Relaxed structures: In2Ga3P5

In In2Ga3P5, every P atom was replaced by N or Sb. Each began in the structure of In2Ga3P5, and the atoms and the lattice relaxed within its symmetry.

In2Ga3P5 (R3m), relaxed in r2SCAN:
{"group": "R3m", "cell": {"a": 3.98, "c": 49.013}, "sites": [["Ga", "3a", 0, 0, 0.3966], ["Ga", "3a", 0, 0, 0.6032], ["Ga", "3a", 0, 0, 0.9999], ["In", "3a", 0, 0, 0.2022], ["In", "3a", 0, 0, 0.7972], ["P", "3a", 0, 0, 0.1504], ["P", "3a", 0, 0, 0.3484], ["P", "3a", 0, 0, 0.5552], ["P", "3a", 0, 0, 0.7451], ["P", "3a", 0, 0, 0.9517]]}

In2Ga3P5 (R3m), relaxed in HSE06:
{"group": "R3m", "cell": {"a": 3.985, "c": 49.035}, "sites": [["Ga", "3a", 0, 0, 0.3968], ["Ga", "3a", 0, 0, 0.6031], ["Ga", "3a", 0, 0, 0.9999], ["In", "3a", 0, 0, 0.2021], ["In", "3a", 0, 0, 0.7974], ["P", "3a", 0, 0, 0.1504], ["P", "3a", 0, 0, 0.3484], ["P", "3a", 0, 0, 0.555], ["P", "3a", 0, 0, 0.7453], ["P", "3a", 0, 0, 0.9516]]}

In2Ga3N5 (R3m), relaxed in r2SCAN:
{"group": "R3m", "cell": {"a": 3.316, "c": 41.024}, "sites": [["Ga", "3a", 0, 0, 0.3952], ["Ga", "3a", 0, 0, 0.604], ["Ga", "3a", 0, 0, 0.9996], ["In", "3a", 0, 0, 0.203], ["In", "3a", 0, 0, 0.7964], ["N", "3a", 0, 0, 0.1509], ["N", "3a", 0, 0, 0.3479], ["N", "3a", 0, 0, 0.5572], ["N", "3a", 0, 0, 0.7434], ["N", "3a", 0, 0, 0.9523]]}

In2Ga3N5 (R3m), relaxed in HSE06:
{"group": "R3m", "cell": {"a": 3.314, "c": 40.925}, "sites": [["Ga", "3a", 0, 0, 0.3954], ["Ga", "3a", 0, 0, 0.6038], ["Ga", "3a", 0, 0, 0.9996], ["In", "3a", 0, 0, 0.203], ["In", "3a", 0, 0, 0.7966], ["N", "3a", 0, 0, 0.1508], ["N", "3a", 0, 0, 0.3479], ["N", "3a", 0, 0, 0.5569], ["N", "3a", 0, 0, 0.7437], ["N", "3a", 0, 0, 0.9522]]}

In2Ga3Sb5 (R3m), relaxed in r2SCAN:
{"group": "R3m", "cell": {"a": 4.457, "c": 54.734}, "sites": [["Ga", "3a", 0, 0, 0.3972], ["Ga", "3a", 0, 0, 0.6027], ["Ga", "3a", 0, 0, 0], ["In", "3a", 0, 0, 0.2023], ["In", "3a", 0, 0, 0.7982], ["Sb", "3a", 0, 0, 0.0486], ["Sb", "3a", 0, 0, 0.2541], ["Sb", "3a", 0, 0, 0.4457], ["Sb", "3a", 0, 0, 0.6514], ["Sb", "3a", 0, 0, 0.8497]]}

In2Ga3Sb5 (R3m), relaxed in HSE06:
{"group": "R3m", "cell": {"a": 4.457, "c": 54.72}, "sites": [["Ga", "3a", 0, 0, 0.3974], ["Ga", "3a", 0, 0, 0.6026], ["Ga", "3a", 0, 0, 0], ["In", "3a", 0, 0, 0.2017], ["In", "3a", 0, 0, 0.7978], ["Sb", "3a", 0, 0, 0.1503], ["Sb", "3a", 0, 0, 0.3487], ["Sb", "3a", 0, 0, 0.5541], ["Sb", "3a", 0, 0, 0.7461], ["Sb", "3a", 0, 0, 0.9513]]}
